Monoclinic La3Y2LuSb3Bi3 from first principles

La3Y2LuSb3Bi3 was derived from LaYSbBi (R3m) by replacing 33.3% of the Y by Lu in an ordered pattern.

We optimised the atoms and lattice with plane-wave r2SCAN in our DFT code, keeping the symmetry. For comparison we relaxed it with PBEsol (our DFT code) and the machine-learned potential PET-OMAD-S.

Computing times, on virtual CPUs of a shared AMD EPYC server
Method | k-points | One run
r2SCAN (our DFT code) | 5×5×5 | 2 min on 2 CPUs
PBEsol (our DFT code) | 5×5×5 | 2.3 min on 1 CPU
r2SCAN (our DFT code, second run) | 5×5×5 | 77 s on 2 CPUs
TM (VASP) | 5×5×5 | not given
HSE06 (our DFT code) | 5×5×5 | 1.9 min on 12 CPUs
PET-OMAD-S | n/a | under 1 s on 1 CPU
One run is the wall time to compute the 12-atom cell from scratch, at fixed geometry with those k-points, plus any analysis of its bands, orbitals and charges, which differs between methods.

The density of states is a broadened average over interpolated bands, and can be 20% or more from the value at the Fermi level itself. The k-mesh alone can make changes of about 3% in the density of states, so its trend here is hardly resolved.

{"space_group": "Cm (No. 8)", "abc_angstrom": [7.867, 13.624, 7.848], "angles": [90, 109.51, 90], "sites": [["Lu", "2a", 0.8371, 0, 0.5113], ["Y", "4b", 0.3367, 0.1663, 0.51], ["Sb", "4b", 0.0784, 0.1651, 0.7402], ["Sb", "2a", 0.5838, 0, 0.7414], ["La", "4b", 0.3337, 0.3323, 0.0008], ["La", "2a", 0.3335, 0, 0.0009], ["Bi", "4b", 0.092, 0.3349, 0.271], ["Bi", "2a", 0.0865, 0, 0.2699]]}

Formation energy (eV/atom): r2SCAN gives −1.309, PBEsol gives −1.084, PET-OMAD-S gives −0.978
Volume per atom (Å³): r2SCAN gives 33.04, PBEsol gives 31.60, PET-OMAD-S gives 32.04
Bulk modulus (GPa): PBEsol gives 59, PET-OMAD-S gives 50
Density of states within 0.4 eV of E_F (states/eV per atom): r2SCAN gives 0.13, PBEsol gives 0.19
Shear modulus (GPa): PBEsol gives 32, PET-OMAD-S gives 18
Debye temperature from elasticity (K): PBEsol gives 212, PET-OMAD-S gives 163

It has no band gap in r2SCAN. It has none in HSE06 either.

At 0 K, r2SCAN finds no imaginary vibration at the zone centre.